Relaxed structures: SrRuO3

In SrRuO3, every Ru atom was replaced by Ti, Nb, Sn or Hf. Each began in the structure of SrRuO3, and the atoms and the lattice relaxed within its symmetry.

SrSnO3 (Pm-3m), held on the lattice of SrRuO3, relaxed in PBE (GPAW):
{"group": "Pm-3m", "cell": {"a": 3.968}, "sites": [["O", "3d", 0, 0, 0.5], ["Sn", "1a", 0, 0, 0], ["Sr", "1b", 0.5, 0.5, 0.5]]}
